Computed properties of Na2Mg2GeSe (Pmm2)

This crystal was modelled from K2Zn2CTe (Pmm2; itself made from KZnAs by substitution) by replacing K by Na, then replacing Zn by Mg, then replacing Te by Se, then replacing C by Ge.

VASP relaxed the cell in PBEsol, with PBE PAW potentials (Na_pv, Mg, Ge_d, Se), a 520 eV cutoff, Gaussian smearing of 0.1 eV. A copy was also relaxed with the machine-learned potential SevenNet-l3i5.

Computing times, on virtual CPUs of a shared server
Method | k-points | One run
PBEsol (VASP) | 10×8×6 | 3.9 min on 1 CPU
r2SCAN (VASP) | 10×8×6 | 5.4 min on 2 CPUs
SevenNet-l3i5 | n/a | under 1 s on 1 CPU
One run is the wall time to compute the 6-atom cell from scratch, at fixed geometry with those k-points, plus any analysis of its bands, orbitals and charges, which differs between methods.

A machine-learned potential finds that this structure, once disturbed, distorts and gains at least 57 meV per atom. The density of states is a broadened average over interpolated bands, and can be 20% or more from the value at the Fermi level itself.

Method | Formation energy (eV/atom) | Volume per atom (Å³) | Density of states at E_F (states/eV per atom)
PBEsol | −0.371 | 26.78 | 0.25
SevenNet-l3i5 | −0.451 | 27.57 | n/a

It has no band gap in PBEsol.

At 0 K, SevenNet-l3i5 finds it unstable, with imaginary vibration at the zone centre (down to 37i cm⁻¹).

The crystal is orthorhombic (Pmm2). Its primitive cell in fractional coordinates:
a, b, c = 4.533, 4.659, 7.609 Å; α, β, γ = 90°, 90°, 90°
Ge 0.5 0.5 0.323
Na 0.5 0 0.0534
Na 0 0 0.4706
Mg 0 0.5 0.1687
Mg 0.5 0.5 0.6573
Se 0 0.5 0.827